Relaxed structures: Os

In pure Os, every Os atom was replaced by Tc or Ru. Each began in the structure of Os, and the atoms and the lattice relaxed within its symmetry.

Os (P63/mmc), relaxed in SCAN (GPAW):
{"group": "P6_3/mmc", "cell": {"a": 2.707, "c": 4.248}, "sites": [["Os", "2c", "1/3", "2/3", 0.25]]}
